Monoclinic CoIrSb2P2 from first principles

This crystal was derived from IrSbP (P21/c) by replacing 50% of the Ir by Co in an ordered pattern.

Method
The geometry is from HSE06 (VASP, 450 eV cutoff) under symmetry constraints. Values from r2SCAN (VASP) and the machine-learned potential PET-OMat-S+D3(BJ) follow a separate relaxation.

Computing times, on virtual CPUs of a shared Intel Xeon server
Method | k-points | One run
HSE06 (VASP) | 3×3×3 | 7.7 min on 16 CPUs
r2SCAN (VASP) | 5×5×5 | 5.2 min on 4 CPUs
SCAN (VASP) | 5×5×5 | 12 min on 2 CPUs
sX-LDA (VASP) | 3×3×3 | 7.2 min on 16 CPUs
PET-OMat-S+D3(BJ) | n/a | under 1 s on 1 CPU
One run is the wall time to compute the 12-atom cell from scratch, at fixed geometry with those k-points, plus any analysis of its bands, orbitals and charges, which differs between methods. Semilocal runs correct the energies, forces and stresses of HSE06 (VASP) for a coarse k-mesh, and a single run's time leaves them out.

The properties listed below are for a state with no moment on Co. Spin-orbit coupling is left out of the properties listed below, though the crystal holds Ir and Sb. The formation energy's elemental references include orthorhombic P. The HSE06 k-mesh is coarse, which can put its gap about 0.05 eV off.

Structure
The crystal is monoclinic, Pc (No. 7), with a = 6.100 Å, b = 6.054 Å, c = 6.117 Å, β = 114.2°. Its sites are P 2a (0.156, 0.393, 0.336), 2a (0.861, 0.117, 0.678); Sb 2a (0.334, 0.121, 0.133), 2a (0.647, 0.629, 0.352); Co 2a (0.206, 0.731, 0.203); Ir 2a (0.796, 0.235, 0.297).

Properties
Band gap (eV): HSE06 gives 1.00, r2SCAN gives 0.50
Formation energy (eV/atom): HSE06 gives −0.501, r2SCAN gives −0.470, PET-OMat-S+D3(BJ) gives −0.501
Volume per atom (Å³): HSE06 gives 17.17, r2SCAN gives 17.55, PET-OMat-S+D3(BJ) gives 17.23
Bulk modulus (GPa): PET-OMat-S+D3(BJ) gives 148

In HSE06 the gap is indirect. sX-LDA typically makes a semiconductor's gap 0.5 eV too narrow. The hybrid sX-LDA in the program VASP disagrees on the band gap, giving 0.19 eV.

Stability
At 0 K, PET-OMat-S+D3(BJ) finds no imaginary vibration at the zone centre. Its HSE06 energy of mixing from IrSbP and CoSbP in the P21/c structure is +21 meV/atom.